Relaxed structures: SnSiGe2

Films of SnSiGe2 with (100) faces were cut to different thicknesses. Hydrogen caps every broken bond. Indices refer to the conventional cell of the ordered crystal (C2/m). The in-plane lattice was held at the bulk's, and all atoms relaxed.

SnSiGe2 (C2/m), relaxed in PBE (GPAW):
{"group": "C2/m", "cell": {"a": 13.889, "b": 4.166, "c": 7.229, "beta": 99.92}, "sites": [["Ge", "4i", 0.0908, 0, 0.0171], ["Ge", "4i", 0.0912, 0.5, 0.5419], ["Si", "4i", 0.1453, 0, 0.7158], ["Sn", "4i", 0.1627, 0.5, 0.2197]]}

The (100) surface of SnSiGe2 (C2/m), 6.8 Å film, hydrogen-capped, relaxed in PBE (GPAW):
12
Lattice="7.2288 0 0 0 4.1657 0 0 0 20.957" pbc="T T F"
H 4.844 0 6.575
H 1.197 2.083 7.033
Sn 4.83 0 8.312
Si 1.205 2.083 8.541
Ge 2.332 0 9.242
Ge 6.123 2.083 9.247
Ge 2.507 0 11.715
Ge 5.945 2.083 11.71
Si 3.634 2.083 12.416
Sn 0.009 0 12.645
H 3.642 2.083 13.924
H 7.224 0 14.382

The (100) surface of SnSiGe2 (C2/m), 13.7 Å film, hydrogen-capped, relaxed in PBE (GPAW):
20
Lattice="7.2288 0 0 0 4.1657 0 0 0 27.7948" pbc="T T F"
H 4.849 0 6.583
H 1.192 2.083 7.033
Sn 4.831 0 8.321
Si 1.203 2.083 8.542
Ge 2.329 0 9.243
Ge 6.123 2.083 9.257
Ge 2.502 0 11.726
Ge 5.943 2.083 11.729
Si 3.631 2.083 12.464
Sn 0.004 0 12.71
Sn 3.64 2.083 15.084
Si 0.012 0 15.331
Ge 4.93 0 16.065
Ge 1.142 2.083 16.069
Ge 4.749 0 18.538
Ge 1.314 2.083 18.552
Si 2.441 0 19.253
Sn 6.042 2.083 19.473
H 2.452 0 20.762
H 6.024 2.083 21.212

The (100) surface of SnSiGe2 (C2/m), 20.5 Å film, hydrogen-capped, relaxed in PBE (GPAW):
28
Lattice="7.2288 0 0 0 4.1657 0 0 0 34.6326" pbc="T T F"
H 4.846 0 6.585
H 1.191 2.083 7.037
Sn 4.828 0 8.324
Si 1.202 2.083 8.546
Ge 2.328 0 9.248
Ge 6.122 2.083 9.259
Ge 2.501 0 11.731
Ge 5.94 2.083 11.732
Si 3.63 2.083 12.47
Sn 0.002 0 12.712
Sn 3.639 2.083 15.093
Si 0.011 0 15.334
Ge 4.931 0 16.075
Ge 1.14 2.083 16.07
Ge 4.746 0 18.558
Ge 1.309 2.083 18.562
Si 2.437 0 19.299
Sn 6.038 2.083 19.539
Sn 2.447 0 21.921
Si 6.047 2.083 22.163
Ge 7.177 0 22.901
Ge 3.738 2.083 22.901
Ge 0.121 0 25.385
Ge 3.556 2.083 25.374
Si 1.247 2.083 26.087
Sn 4.849 0 26.309
H 1.258 2.083 27.596
H 4.831 0 28.048
